Relaxed structures from a DFT study of Ti on Zr's site in PbZrO3 (Pbam)

They can include metastable forms and reference structures, such as a clean host or a free molecule. Learned potentials proposed many of the starting structures, and made any amorphous part.

A periodic cell (O48Pb16TiZr15, charge +1, net moment 1 μB), relaxed in HSE06:
80
Lattice="-5.9157 0 8.2202 5.9157 0 8.2202 0 11.8259 0" pbc="T T T"
O -0.154 8.957 1.799
O 0.247 2.974 1.858
Ti 1.264 4.527 2.009
Zr -1.452 7.396 2.048
O 0.009 5.821 2.127
O 0.026 0.055 2.361
Pb 1.121 1.543 4.011
O 1.566 4.126 4.011
Pb -1.842 4.397 3.98
O -1.31 1.838 4.103
Pb 1.823 7.45 4.146
O -1.614 7.665 4.102
O 1.32 10.018 4.106
Pb -1.102 10.322 4.252
O 3.104 5.756 5.676
O 0.041 0.018 5.829
O -2.904 5.885 5.921
O 0.15 6.021 6.045
O -2.879 11.782 6.016
O 3.056 11.769 6.017
Zr 1.417 4.432 6.143
Zr -1.533 1.496 6.162
Zr 4.395 1.503 6.177
Zr -1.381 7.328 6.169
Zr -4.355 10.421 6.157
Zr 1.578 10.403 6.161
O 2.691 8.642 6.314
O -3.191 8.706 6.308
O -0.249 9.063 6.323
O 0.149 2.875 6.374
O -2.833 3.042 6.44
O 3.044 3.003 6.417
O -1.188 1.209 8.229
O 4.733 1.261 8.238
Pb 1.199 1.602 8.186
Pb -4.738 1.705 8.249
Pb 4.12 4.358 8.223
O 1.756 4.741 8.198
O 4.126 7.095 8.185
O -1.753 7.154 8.223
Pb -4.129 7.498 8.21
Pb 1.774 7.493 8.226
Pb -1.147 10.254 8.18
Pb 4.789 10.257 8.237
O -4.699 10.602 8.207
O 1.2 10.612 8.214
Pb -1.859 4.392 8.303
O -4.205 4.661 8.346
O 2.831 8.774 10.042
O -0.144 8.965 10.037
O 0.257 2.792 10.064
O 3.187 3.128 10.109
O -3.139 8.735 10.076
O -2.717 3.118 10.16
Zr -1.509 1.419 10.255
Zr 4.344 1.424 10.278
Zr 1.388 4.499 10.271
Zr -1.417 7.41 10.288
Zr -4.366 10.381 10.278
Zr 1.537 10.353 10.292
O -2.954 0.019 10.444
O 2.903 0.055 10.399
O -0.11 5.831 10.418
O -3.002 5.841 10.6
O 2.958 5.906 10.56
O -0.007 0.011 10.684
Pb -2.089 4.357 12.061
Pb 1.139 1.543 12.259
O -1.309 1.99 12.343
O 1.636 4.151 12.346
O -1.638 7.731 12.321
O 1.34 9.99 12.328
Pb -1.132 10.347 12.43
Pb 1.841 7.45 12.488
O 0.029 0.041 14.001
O 0.128 6.022 14.308
Zr 1.437 4.466 14.388
Zr -1.385 7.348 14.36
O -0.237 9.038 14.566
O 0.158 2.887 14.664

A periodic cell (O48Pb16TiZr15), relaxed in HSE06:
80
Lattice="-5.9157 0 8.2202 5.9157 0 8.2202 0 11.8259 0" pbc="T T T"
O -0.167 8.96 1.818
O 0.246 2.965 1.875
Zr -1.409 7.355 2.049
Ti 1.322 4.492 2.065
O 0.049 5.828 2.148
O 0.016 0.036 2.395
O 1.571 4.199 4.005
Pb 1.105 1.559 4.087
O -1.318 1.827 4.103
Pb -1.841 4.41 4.117
Pb 1.83 7.314 4.068
O -1.626 7.668 4.101
O 1.322 10.017 4.106
Pb -1.083 10.352 4.151
O 0.004 0 5.804
O 2.93 5.922 5.81
O -2.968 5.905 5.862
O 0.005 5.918 6.022
O -2.939 11.816 6.021
Zr 1.412 4.461 6.14
O 2.983 11.816 6.053
Zr -1.547 1.472 6.166
Zr 4.375 1.473 6.167
Zr -1.406 7.363 6.17
Zr -4.354 10.366 6.171
Zr 1.564 10.369 6.156
O 0.196 2.819 6.335
O 3.122 3.079 6.319
O -2.791 3.076 6.397
O -3.152 8.721 6.353
O 2.781 8.743 6.411
O -0.193 9.007 6.373
O -1.182 1.202 8.219
O 4.742 1.269 8.238
Pb 1.163 1.586 8.202
Pb 4.127 4.345 8.211
O 1.758 4.69 8.202
O -1.768 7.109 8.218
O 4.15 7.063 8.219
Pb 1.797 7.476 8.21
Pb 4.773 10.239 8.203
Pb -1.152 10.253 8.22
O -4.716 10.619 8.217
O 1.188 10.639 8.22
Pb -4.727 1.687 8.27
Pb -1.873 4.363 8.334
O -4.212 4.637 8.317
Pb -4.128 7.446 8.251
O 2.808 8.733 10.046
O -0.164 8.971 10.042
O 0.191 2.816 10.067
O -2.786 3.077 10.136
O 3.153 3.094 10.078
O -3.138 8.734 10.05
Zr -1.544 1.446 10.281
Zr 4.348 1.447 10.28
Zr 1.411 4.451 10.279
Zr -1.41 7.374 10.273
Zr -4.36 10.365 10.276
Zr 1.558 10.352 10.277
O 2.955 0.011 10.4
O -0.027 5.883 10.387
O -2.94 11.807 10.405
O -3.019 5.873 10.536
O 2.966 5.902 10.602
O 0.006 11.804 10.634
Pb -1.919 4.382 12.179
Pb 1.112 1.49 12.339
O -1.304 1.788 12.331
O 1.624 4.13 12.344
O -1.653 7.669 12.315
O 1.334 10.006 12.325
Pb 1.856 7.403 12.37
Pb -1.102 10.36 12.355
O 0.001 11.813 14.018
O 0.011 5.921 14.296
Zr 1.406 4.457 14.4
Zr -1.419 7.354 14.366
O 0.194 2.818 14.607
O -0.199 8.995 14.591

A periodic cell (O48Pb16TiZr15, charge -1, net moment 1 μB), relaxed in HSE06:
80
Lattice="-5.9157 0 8.2202 5.9157 0 8.2202 0 11.8259 0" pbc="T T T"
O -0.175 8.995 1.811
O 0.235 2.869 1.871
Ti 1.414 4.415 2.045
Zr -1.375 7.34 2.056
O 0.032 5.95 2.179
O 0.007 0.014 2.404
Pb 1.767 7.231 4.014
Pb 1.108 1.587 4.054
O -1.311 1.822 4.106
O 1.591 4.163 4.125
Pb -1.811 4.456 4.064
O -1.622 7.706 4.111
O 1.31 10.008 4.109
Pb -1.09 10.364 4.136
O -2.949 5.899 5.798
O 2.935 5.928 5.817
O -0.003 11.82 5.809
O -0.003 5.923 6.048
O -2.94 11.808 6.026
Zr 1.557 10.366 6.148
O 2.98 11.814 6.056
Zr -1.543 1.465 6.163
Zr 4.371 1.471 6.17
Zr 1.408 4.457 6.161
Zr -1.42 7.37 6.174
Zr -4.357 10.355 6.18
O -3.165 8.71 6.34
O 0.188 2.816 6.38
O -2.789 3.06 6.391
O 3.131 3.073 6.38
O 2.79 8.767 6.435
O -0.196 9.005 6.392
O -1.182 1.177 8.222
O 4.745 1.226 8.229
Pb 1.168 1.567 8.206
Pb 4.142 4.372 8.236
O -4.166 4.734 8.204
O 1.786 4.717 8.229
O -1.795 7.088 8.22
O 4.149 7.072 8.212
Pb 1.813 7.479 8.218
Pb 4.758 10.242 8.21
Pb -1.156 10.267 8.218
O -4.718 10.639 8.217
O 1.175 10.66 8.219
Pb -4.735 1.641 8.255
Pb -1.868 4.364 8.271
Pb -4.165 7.353 8.29
O 2.782 8.757 10.037
O -0.179 8.982 10.035
O 0.201 2.807 10.065
O -2.773 3.073 10.106
O 3.17 3.102 10.068
O -3.154 8.718 10.068
Zr -1.544 1.443 10.278
Zr 4.373 1.458 10.274
Zr 1.404 4.457 10.28
Zr -1.415 7.377 10.28
Zr -4.367 10.352 10.278
Zr 1.552 10.364 10.277
O 2.95 0.022 10.396
O -0.026 5.89 10.384
O -2.953 11.813 10.398
O -3.007 5.884 10.571
O 2.965 5.908 10.622
O -0.006 11.811 10.641
Pb -1.938 4.383 12.22
Pb 1.113 1.485 12.342
O -1.317 1.79 12.334
O 1.639 4.103 12.321
O -1.641 7.68 12.313
O 1.325 10.016 12.326
Pb 1.867 7.416 12.363
Pb -1.102 10.357 12.368
O 0.003 11.817 14.017
O 0.018 5.939 14.27
Zr 1.411 4.461 14.375
Zr -1.433 7.359 14.355
O 0.19 2.822 14.599
O -0.208 9.009 14.585

A periodic cell (O48Pb16TiZr15, charge -2), relaxed in HSE06:
80
Lattice="-5.9157 0 8.2202 5.9157 0 8.2202 0 11.8259 0" pbc="T T T"
Zr -1.39 7.402 2.03
O -0.236 9.074 1.994
O 0.227 2.887 2.077
Ti 1.307 4.523 2.07
O -0.029 5.784 2.227
O 0.093 0.087 2.345
Pb 1.115 1.6 3.911
Pb -1.743 4.465 3.913
O -1.337 1.71 4.14
O 1.604 4.265 4.063
O -1.634 7.75 4.088
O 1.399 10.027 4.118
Pb -1.149 10.158 4.163
Pb 1.807 7.599 4.277
O -2.918 5.869 5.426
O 0.076 0.044 6.002
Zr 1.386 4.488 6.116
O 3.018 5.834 6.085
O -0.026 5.927 6.073
O -0.268 9.051 6.108
Zr -1.542 1.479 6.186
Zr 4.418 1.458 6.173
Zr -1.537 7.301 6.213
Zr -4.341 10.376 6.196
Zr 1.529 10.451 6.164
O 3.06 11.749 6.171
O -2.891 11.78 6.154
O 3.091 3.015 6.344
O 2.683 8.652 6.269
O 0.159 2.863 6.354
O -2.826 3.095 6.429
O -3.159 8.688 6.421
Pb 1.123 1.686 8.135
Pb 4.043 4.359 8.069
Pb -1.194 10.04 8.112
O -1.193 1.25 8.246
O 4.757 1.321 8.25
O 1.685 4.545 8.222
Pb -4.184 7.138 8.172
O 4.187 7.25 8.237
Pb 1.723 7.563 8.175
O 1.206 10.253 8.235
Pb 4.788 10.3 8.178
O -4.754 10.585 8.238
Pb -4.716 1.833 8.306
Pb -1.962 4.615 8.314
O -1.099 7.664 8.253
O -4.447 4.369 8.407
O 0.21 2.766 10.136
O 3.153 3.085 10.141
O -3.122 8.703 10.106
O 2.774 8.688 10.136
Zr -1.54 1.413 10.253
Zr 4.353 1.431 10.296
O -2.84 2.987 10.309
Zr 1.373 4.438 10.273
O -3.017 5.775 10.305
Zr -1.428 7.427 10.294
Zr -4.359 10.359 10.255
Zr 1.546 10.357 10.316
O 2.977 11.803 10.296
O -0.054 5.877 10.398
O -0.169 9.004 10.441
O -2.913 11.766 10.424
O 2.964 5.889 10.586
O 0.043 11.807 10.645
Pb -1.946 4.3 12.085
Pb 1.845 7.383 12.216
Pb 1.109 1.503 12.286
O -1.27 1.77 12.348
O 1.5 4.083 12.325
O -1.728 7.544 12.367
O 1.484 10.112 12.374
Pb -1.083 10.312 12.355
O 0.04 0.006 14.081
Zr 1.489 4.431 14.326
Zr -1.376 7.328 14.411
O 0.174 6.019 14.455
O -0.262 9.062 14.48
O 0.163 2.877 14.572

A periodic cell (O48Pb16TiZr15, charge -3, net moment 1 μB), relaxed in HSE06:
80
Lattice="-5.9157 0 8.2202 5.9157 0 8.2202 0 11.8259 0" pbc="T T T"
O 0.146 2.793 1.993
Zr -1.35 7.368 2.026
O -0.244 9.084 1.998
Ti 1.411 4.439 2.087
O -0.106 5.83 2.323
O 0.05 0.033 2.355
Pb 1.093 1.533 3.885
Pb -1.614 4.559 3.884
O -1.349 1.707 4.122
O 1.612 4.225 4.084
O -1.66 7.752 4.102
O 1.421 10.038 4.089
Pb -1.159 10.15 4.135
Pb 1.828 7.486 4.318
O -2.908 5.837 5.481
O 3.009 5.871 5.935
O 0.089 0.077 5.969
O -0.002 5.951 6.023
Zr 1.396 4.471 6.139
O -0.267 9.071 6.09
Zr 1.51 10.421 6.144
O 3.048 11.743 6.137
O -2.911 11.786 6.127
Zr -1.56 1.478 6.161
Zr 4.392 1.45 6.157
Zr -1.537 7.313 6.243
Zr -4.356 10.374 6.201
O 2.681 8.651 6.267
O 0.136 2.886 6.393
O 3.081 3.026 6.391
O -2.858 3.059 6.394
O -3.146 8.716 6.435
Pb 1.093 1.613 8.133
Pb 4.082 4.331 8.144
O -1.221 1.233 8.228
O 4.726 1.232 8.222
O 1.736 4.678 8.207
Pb -4.15 7.141 8.238
O 4.179 7.189 8.226
Pb 1.705 7.516 8.208
O -0.976 7.708 8.245
Pb -1.196 10.047 8.153
O 1.197 10.327 8.223
Pb 4.75 10.34 8.222
O -4.79 10.604 8.229
Pb -4.716 1.832 8.287
O -4.368 4.39 8.334
Pb -1.975 4.605 8.291
O 0.177 2.807 10.049
O -3.09 8.744 9.983
O 3.13 3.084 10.059
O 2.739 8.688 10.133
Zr -1.548 1.431 10.247
Zr -4.361 10.34 10.244
Zr 4.356 1.441 10.28
O -2.845 3.005 10.278
Zr 1.385 4.429 10.267
Zr -1.433 7.403 10.269
Zr 1.535 10.35 10.304
O 2.969 11.792 10.297
O -2.906 5.861 10.386
O 0.011 5.928 10.369
O -0.201 9.075 10.415
O -2.942 11.791 10.406
O 0.042 0.027 10.633
O 2.961 5.886 10.617
Pb -1.921 4.35 12.124
Pb 1.867 7.381 12.201
Pb 1.096 1.431 12.307
O -1.288 1.795 12.335
O 1.417 4.073 12.297
O -1.68 7.63 12.348
Pb -1.105 10.255 12.347
O 1.466 10.123 12.377
O 0.045 0.037 14.056
Zr 1.463 4.417 14.281
O 0.143 5.999 14.383
Zr -1.368 7.342 14.411
O -0.268 9.08 14.474
O 0.132 2.873 14.599

A periodic cell (O48Pb16TiZr15, charge -4, net moment 2 μB), relaxed in HSE06:
80
Lattice="-5.9157 0 8.2202 5.9157 0 8.2202 0 11.8259 0" pbc="T T T"
O -0.184 8.948 1.827
O 0.075 5.979 2.13
Zr -1.436 7.342 2.056
O 0.161 2.767 2.249
O -0.095 11.726 2.332
Pb 1.613 7.106 3.845
O 1.609 4.194 4.02
Pb 1.131 1.782 4.11
Pb -1.923 4.415 4.104
O -1.508 7.665 4.092
O 1.268 10.026 4.118
Pb -1.103 10.451 4.103
O -1.463 1.632 4.166
O -2.922 5.884 5.784
O 2.948 5.911 5.792
O -0.09 11.729 5.913
O 0.009 5.902 6.018
Zr 4.36 1.481 6.141
O 3.025 2.994 6.146
Zr -1.395 7.37 6.136
Zr 1.539 10.385 6.14
O -2.953 11.791 6.084
O 2.982 11.78 6.099
Zr -1.575 1.456 6.189
O 0.164 2.796 6.186
Zr 1.468 4.457 6.167
O -3.183 8.683 6.22
Zr -4.39 10.408 6.174
O -2.858 3.066 6.476
O 2.81 8.785 6.49
O -0.14 8.941 6.457
O -1.116 1.273 8.216
O 4.648 1.599 8.229
Pb 1.202 1.72 8.235
O 1.46 4.383 8.214
O -3.897 5.119 8.247
O -1.76 7.139 8.202
O 4.234 7.11 8.193
Pb -4.167 7.5 8.228
Pb 1.812 7.558 8.214
Pb 4.77 10.186 8.224
Pb -1.086 10.296 8.218
O -4.656 10.406 8.216
O 1.206 10.64 8.207
Pb -4.745 1.94 8.309
Pb 4.764 4.347 8.267
Pb -1.73 4.496 8.261
O 2.821 8.78 9.923
O -0.103 8.906 9.932
O -2.826 3.063 10.001
Ti -4.525 4.385 10.076
O -3.15 8.702 10.149
O 0.151 2.783 10.238
Zr -1.578 1.422 10.251
Zr 4.338 1.475 10.308
Zr 1.434 4.475 10.259
Zr -1.417 7.395 10.297
Zr -4.392 10.372 10.282
Zr 1.533 10.378 10.282
O 2.957 11.789 10.324
O 2.95 2.94 10.369
O -0.067 5.855 10.366
O -2.983 11.792 10.353
O -0.099 11.704 10.488
O -2.951 5.887 10.625
O 2.929 5.894 10.61
Pb -1.96 4.377 12.186
O -1.451 1.606 12.276
Pb 1.148 1.754 12.288
O -1.509 7.715 12.314
O 1.277 10.034 12.311
O 1.595 4.164 12.397
Pb -1.114 10.453 12.396
Pb 1.708 7.339 12.58
O -0.077 11.733 14.111
O 0.176 2.723 14.208
O 0.2 6.154 14.167
Zr -1.455 7.373 14.337
Zr 1.347 4.449 14.543
O -0.231 9.01 14.572

A periodic cell (O48Pb16TiZr15, charge +1, net moment 1 μB), relaxed in HSE06:
80
Lattice="-5.9157 0 8.2202 5.9157 0 8.2202 0 11.8259 0" pbc="T T T"
O 0.202 2.985 1.827
O -0.166 8.965 1.814
Ti 1.285 4.449 2.017
O 0.075 5.833 2.148
Zr -1.4 7.351 2.051
O 0.023 0.041 2.385
O 1.552 4.116 4.008
Pb 1.111 1.472 4.123
O -1.322 1.823 4.11
Pb -1.836 4.418 4.079
Pb 1.84 7.386 4.098
O -1.601 7.666 4.105
O 1.314 10.017 4.111
Pb -1.1 10.319 4.181
O 3.05 5.784 5.682
O 0.016 0.008 5.816
O -2.931 5.895 5.874
O 0.075 5.965 6.038
O -2.947 11.815 6.022
O 2.999 11.801 6.017
Zr -1.564 1.479 6.167
Zr 4.378 1.478 6.196
Zr 1.388 4.434 6.165
Zr -1.398 7.353 6.177
Zr -4.367 10.372 6.16
Zr 1.569 10.36 6.169
O 3.086 3.051 6.337
O 0.167 2.834 6.369
O -2.813 3.064 6.434
O -3.156 8.727 6.351
O 2.734 8.67 6.356
O -0.214 9.031 6.364
O -1.197 1.185 8.229
O 4.719 1.243 8.234
Pb 1.167 1.57 8.21
Pb 4.135 4.353 8.209
O 1.769 4.729 8.193
O -1.768 7.11 8.235
O 4.139 7.063 8.208
Pb -4.133 7.464 8.212
Pb 4.772 10.241 8.243
Pb -1.158 10.261 8.198
O -4.718 10.63 8.216
O 1.193 10.638 8.225
Pb -4.731 1.649 8.256
Pb -1.86 4.387 8.338
O -4.198 4.684 8.345
Pb 1.791 7.468 8.255
O 0.183 2.836 10.029
O -0.168 8.995 10.048
O -2.82 3.073 10.131
O 3.149 3.098 10.082
O -3.159 8.697 10.087
O 2.812 8.745 10.061
Zr -1.54 1.449 10.257
Zr 4.344 1.442 10.29
Zr 1.407 4.457 10.28
Zr -1.386 7.388 10.292
Zr -4.358 10.365 10.279
Zr 1.551 10.353 10.293
O 2.933 0.026 10.412
O 0.012 5.917 10.388
O -2.922 11.8 10.44
O -2.924 5.782 10.64
O 2.988 5.899 10.604
O -0.005 0.03 10.69
Pb -2.114 4.295 12.173
Pb 1.14 1.497 12.329
O -1.326 2.01 12.333
O 1.627 4.145 12.348
O -1.627 7.714 12.322
O 1.326 10.002 12.329
Pb 1.86 7.39 12.378
Pb -1.131 10.348 12.354
O -0.004 0.037 13.971
O 0.069 5.96 14.315
Zr 1.418 4.455 14.399
Zr -1.392 7.353 14.36
O -0.209 9.01 14.601
O 0.178 2.848 14.659

A periodic cell (O48Pb16TiZr15, charge -2, net moment 2 μB), relaxed in HSE06:
80
Lattice="-5.9157 0 8.2202 5.9157 0 8.2202 0 11.8259 0" pbc="T T T"
O 0.189 2.804 1.963
Zr -1.37 7.362 2.029
O -0.266 9.086 2.025
Ti 1.355 4.517 2.088
O 0.074 5.92 2.136
O 0.046 0.025 2.404
Pb 1.094 1.58 3.931
O -1.336 1.772 4.122
O 1.646 4.16 4.113
Pb -1.831 4.446 4.058
O -1.649 7.683 4.104
O 1.41 10.019 4.104
Pb -1.131 10.234 4.081
Pb 1.799 7.539 4.292
O 0.11 0.085 5.917
O -2.828 5.778 5.908
O 3.07 5.813 5.941
O 0.117 6.04 6
Zr 1.4 4.477 6.134
O -2.896 11.75 6.07
O 3.078 11.702 6.14
Zr -1.546 1.442 6.171
Zr 4.376 1.454 6.165
Zr -1.46 7.347 6.184
O -0.249 9.078 6.156
Zr -4.352 10.359 6.199
Zr 1.513 10.419 6.16
O 2.662 8.63 6.272
O 0.119 2.915 6.434
O -2.859 2.977 6.394
O -3.177 8.687 6.413
O 3.051 2.987 6.457
Pb 4.076 4.361 8.142
O -1.21 1.219 8.233
O 4.738 1.183 8.226
Pb 1.109 1.645 8.161
O -4.324 4.375 8.236
O 1.748 4.746 8.228
O 4.109 7.198 8.234
O -1.248 7.507 8.23
Pb 1.695 7.468 8.202
Pb -1.194 10.024 8.214
O 1.201 10.377 8.232
Pb 4.738 10.354 8.205
O -4.776 10.579 8.227
Pb -4.689 1.831 8.286
Pb -1.979 4.381 8.347
Pb -4.282 7.325 8.256
O 0.136 2.893 10.038
O 3.119 3.061 10.04
O -3.165 8.705 10.039
O -2.826 3.02 10.129
O 2.708 8.662 10.189
Zr -1.535 1.418 10.272
Zr 4.372 1.462 10.269
Zr 1.405 4.46 10.278
Zr -1.449 7.361 10.288
O -0.226 9.069 10.307
Zr -4.369 10.361 10.258
Zr 1.533 10.38 10.291
O -2.834 5.787 10.448
O 0.078 5.988 10.442
O -2.933 11.784 10.382
O 3.018 11.763 10.355
O 0.084 0.06 10.622
O 3.042 5.862 10.609
Pb -1.934 4.409 12.186
Pb 1.842 7.504 12.17
O -1.339 1.759 12.332
O 1.664 4.125 12.32
Pb 1.095 1.434 12.386
O -1.672 7.655 12.359
O 1.416 10.038 12.36
Pb -1.116 10.252 12.391
O 0.06 0.031 14.03
Zr 1.421 4.439 14.362
O 0.106 5.995 14.357
Zr -1.392 7.351 14.411
O 0.113 2.851 14.538
O -0.292 9.103 14.458

A periodic cell (O48Pb16TiZr15, charge -4), relaxed in HSE06:
80
Lattice="-5.9157 0 8.2202 5.9157 0 8.2202 0 11.8259 0" pbc="T T T"
O -0.091 8.98 1.659
O 0.255 2.814 1.976
Ti 1.075 4.862 2.029
Zr -1.242 7.25 2.117
O -0.72 5.268 2.19
O 0.033 0.056 2.379
Pb 1.118 1.612 3.85
Pb 1.582 7.287 3.856
Pb -1.812 4.235 4.009
O 1.57 4.499 4.005
O -1.275 1.842 4.113
O -1.651 7.582 4.099
O 1.294 10.014 4.106
Pb -1.157 10.312 4.386
O 0.008 0.005 5.846
O -2.918 0.014 5.924
O 0.065 5.996 6.023
O 3.013 11.818 6.021
Zr 4.381 1.49 6.14
O 3.066 3.031 6.11
Zr 1.403 4.511 6.105
O -2.965 5.932 6.115
O -2.958 8.912 6.098
Zr 1.599 10.378 6.137
Zr -1.539 1.484 6.171
O 3.086 5.801 6.221
Zr -1.461 7.325 6.207
O -0.163 9.05 6.243
Zr -4.327 10.366 6.237
O 0.147 2.902 6.332
O -2.873 3.009 6.368
O 2.957 8.878 6.528
Pb 4.204 4.584 7.933
Pb 1.184 1.741 8.12
O -1.173 1.247 8.209
O 4.649 1.375 8.206
O 1.713 4.446 8.195
O -1.464 7.473 8.225
Pb -1.127 9.997 8.194
Pb 4.713 10.144 8.196
O 1.22 10.591 8.205
O -4.574 10.677 8.219
Pb -4.692 1.921 8.308
O -4.341 4.411 8.319
O 4.287 7.139 8.26
Pb 1.919 7.448 8.438
Pb -1.965 4.441 8.456
Pb -4.545 7.275 8.552
O 2.931 8.863 10.036
O 0.247 2.758 10.064
O -0.067 8.959 10.071
Zr 4.375 1.494 10.226
O -2.643 3.046 10.182
O -0.193 5.729 10.219
Zr 1.6 10.394 10.246
Zr -1.469 1.373 10.256
O 3.144 3.125 10.33
Zr 1.401 4.478 10.254
O -3.012 5.907 10.278
Zr -1.432 7.383 10.305
O -3.09 8.743 10.28
Zr -4.38 10.386 10.277
O 2.941 0.076 10.392
O 2.693 6.132 10.38
O -2.945 0.008 10.451
O 0.036 11.792 10.685
Pb -1.966 4.28 12.089
O -1.246 1.824 12.301
O 1.53 4.305 12.344
O -1.052 7.582 12.326
O 1.34 9.985 12.302
Pb 1.148 1.502 12.36
Pb 1.825 7.535 12.373
Pb -1.021 10.298 12.369
O 0.036 0.012 13.952
Zr -1.507 7.399 14.28
Zr 1.415 4.514 14.379
O 0.145 2.871 14.55
O -0.009 5.927 14.525
O -0.151 9.037 14.617

A periodic cell (O48Pb16TiZr15, charge -4), relaxed in HSE06:
80
Lattice="-5.9157 0 8.2202 5.9157 0 8.2202 0 11.8259 0" pbc="T T T"
O 0.115 0.117 1.961
Zr -1.387 7.37 2.031
Ti 1.264 4.451 2.061
O -0.185 9.041 2.075
O 0.167 2.922 2.184
O -0.023 5.806 2.28
Pb 1.205 1.737 3.894
Pb -1.801 4.453 3.938
Pb -1.109 10.07 4.049
O -1.214 1.446 4.103
O 1.551 4.197 4.143
Pb 1.89 7.282 4.091
O -1.527 7.741 4.098
O 1.358 10.31 4.072
O -2.921 5.925 5.437
O 2.943 5.904 5.918
O -3.02 2.771 5.954
O -0.213 9.089 6.001
Zr 4.381 1.433 6.134
Zr 1.555 10.369 6.11
Zr -1.538 1.438 6.157
O 0.158 2.81 6.241
Zr 1.353 4.449 6.194
O -0.094 5.872 6.191
Zr -1.487 7.399 6.173
O 2.786 8.719 6.245
Zr -4.328 10.365 6.16
O -2.84 11.684 6.175
O 3.1 3.037 6.288
Zr -4.27 4.495 6.262
O 3.04 11.764 6.31
O 0.121 0.032 6.411
O -3.142 8.681 6.428
Pb 4.815 10.229 8.02
Pb 1.036 1.461 8.1
O -1.342 1.538 8.215
Pb -4.802 1.596 8.157
Pb 4.122 4.114 8.198
O 1.733 4.498 8.242
Pb -1.931 4.859 8.203
Pb -4.171 7.318 8.219
O 4.284 7.343 8.215
Pb 1.7 7.664 8.18
O -0.868 7.829 8.184
O 1.305 10.053 8.222
Pb -1.105 10.178 8.189
O -4.666 10.303 8.206
O 4.662 1.723 8.256
O -4.621 4.414 8.458
O 0.044 -0.001 10.093
Zr -1.43 7.253 10.106
O -3.074 8.675 10.079
Zr -1.535 1.446 10.241
O 3.13 3.074 10.236
O 2.775 8.686 10.224
Zr -4.336 10.365 10.218
O 3.009 11.768 10.197
Zr 4.368 1.381 10.306
O 0.104 2.867 10.303
Zr 1.332 4.439 10.261
Zr 1.52 10.389 10.301
O -2.893 11.759 10.274
O -2.944 2.985 10.408
O -0.179 9.002 10.431
O -3.111 5.842 10.65
O 3.015 5.892 10.605
O 0.204 6.094 10.63
Pb -1.975 4.277 12.125
Pb 1.725 7.302 12.147
Pb -1.171 9.966 12.25
O 1.571 4.152 12.322
O -1.677 7.592 12.307
O -1.316 1.546 12.357
O 1.317 10.321 12.352
Pb 1.24 1.855 12.51
O -0.255 9.033 14.35
O 0.202 2.857 14.441
O 0.179 5.98 14.4
Zr -1.38 7.255 14.39
O 0.065 0.054 14.611

A periodic cell (O48Pb16TiZr15, charge +2), relaxed in DD-RSH-CAM:
80
Lattice="-5.9157 0 8.2202 5.9157 0 8.2202 0 11.8259 0" pbc="T T T"
O -0.158 8.924 1.821
O 0.264 2.971 1.89
Ti 1.249 4.558 1.988
O -0.035 5.799 2.099
Zr -1.462 7.36 2.05
O 0.012 0.04 2.283
Pb 1.108 1.616 3.965
O 1.619 4.091 3.978
Pb -1.86 4.327 3.95
O -1.313 1.808 4.092
O -1.616 7.618 4.11
Pb 1.802 7.563 4.135
O 1.312 10.048 4.104
Pb -1.086 10.248 4.296
O 3.321 5.536 5.474
O 0.03 0.003 5.909
O -2.866 5.877 6.022
O 0.234 6.027 6.045
O -2.889 11.791 6.027
O 3.058 11.804 6.006
Zr 1.459 4.401 6.119
Zr -1.535 1.468 6.155
Zr 4.402 1.545 6.178
Zr -1.329 7.265 6.168
Zr 1.601 10.446 6.159
Zr -4.361 10.458 6.157
O 0.17 2.885 6.298
O 2.667 8.622 6.272
O -3.192 8.723 6.269
O -0.251 9.046 6.273
O -2.819 3.046 6.418
O 2.991 2.961 6.528
Pb 1.208 1.655 8.134
O -1.215 1.341 8.239
O 4.699 1.37 8.234
Pb -1.872 4.334 8.2
O 1.683 4.684 8.219
O 4.115 7.166 8.154
O -1.686 7.257 8.239
Pb -4.089 7.561 8.168
Pb 1.813 7.582 8.225
Pb -1.107 10.129 8.158
O -4.68 10.491 8.206
O 1.217 10.487 8.218
Pb -4.772 1.784 8.251
Pb 4.074 4.288 8.274
Pb 4.82 10.164 8.272
O -4.211 4.591 8.35
O 0.324 2.735 10.113
O -3.128 8.729 10.133
O 2.839 8.794 10.073
O -0.134 8.902 10.097
Zr -1.487 1.428 10.229
O 3.167 3.123 10.159
O -2.635 3.191 10.161
Zr 4.336 1.382 10.271
Zr 1.355 4.493 10.297
Zr -1.469 7.411 10.323
Zr 1.535 10.342 10.305
Zr -4.354 10.424 10.276
O -2.96 0.063 10.436
O 2.858 0.071 10.395
O 2.889 5.918 10.489
O -3.082 5.849 10.602
O -0.038 0.029 10.724
O -0.403 5.542 10.742
Pb -2.086 4.401 11.903
Pb 1.19 1.568 12.183
O -1.673 7.744 12.331
O 1.328 10.013 12.34
O -1.373 2.334 12.357
O 1.678 4.162 12.359
Pb 1.869 7.52 12.55
Pb -1.12 10.321 12.46
O 0.007 0.077 13.989
O 0.197 6.069 14.315
Zr -1.355 7.322 14.337
Zr 1.436 4.481 14.388
O -0.242 9.018 14.53
O 0.145 2.932 14.686
